Crystal record: CrPt6Bi (P4/mmm)

CrPt6Bi was derived from CrPt6Sb (P4/mmm) by replacing Sb by Bi.

We optimised the atoms and lattice with plane-wave PBEsol in GPAW, keeping the symmetry. For comparison we relaxed it with the machine-learned potential MACE-MPA-0 and r2SCAN (VASP).

Computing times, on virtual CPUs of a shared AMD EPYC server
Method | k-points | One run
PBEsol (GPAW) | 10×10×5 | 4.7 min on 8 CPUs
r2SCAN (VASP) | 10×10×5 | not given
MACE-MPA-0 | n/a | under 1 s on 1 CPU
PBEsol+DMFT (w2dynamics) | 10×10×6 | not given
One run is the wall time to compute the 8-atom cell from scratch, at fixed geometry with those k-points, plus any analysis of its bands, orbitals and charges, which differs between methods. DMFT's k-points and times are for primitive cells, which can have fewer atoms, and one run covers its bands and all the iterations of its loop.

The density of states is a broadened average over interpolated bands, and can be 20% or more from the value at the Fermi level itself. The spins were started parallel, and another order may lie lower.

Formation energy (eV/atom): MACE-MPA-0 gives −0.126, r2SCAN gives −0.153
Spin moment per atom (μB): PBEsol gives 0.43, r2SCAN gives 0.50
Volume per atom (Å³): PBEsol gives 15.92, MACE-MPA-0 gives 16.59, r2SCAN gives 16.33
Bulk modulus (GPa): MACE-MPA-0 gives 190
Density of states at E_F (states/eV per atom): PBEsol gives 1.10, r2SCAN gives 1.00

It has no band gap in PBEsol, and the states at the Fermi level are mainly Pt d and Cr d. The hybrid HSE06 in the program VASP has no result, as it failed a test of convergence. Dynamical mean-field theory (PBEsol+DMFT in w2dynamics; U = 4.5 eV and J = 0.7 eV on Cr d) describes the paramagnet at 600 K. Such results depend on U and J. The paramagnet is a metal whose carriers scatter strongly off the large moments of Cr, so no mass enhancement is given. It has unscreened d moments of up to 3.9 μB.

At 0 K, MACE-MPA-0 finds no imaginary vibration in a supercell of 32 atoms.

The crystal is tetragonal (P4/mmm). Its primitive cell in extended XYZ format, in Å:
8
Lattice="3.9645 0 0 0 3.9645 0 0 0 8.1057" pbc="T T T"
Cr 0 0 0
Bi 0 0 4.053
Pt 1.982 1.982 0
Pt 1.982 1.982 4.053
Pt 0 1.982 1.869
Pt 0 1.982 6.237
Pt 1.982 0 1.869
Pt 1.982 0 6.237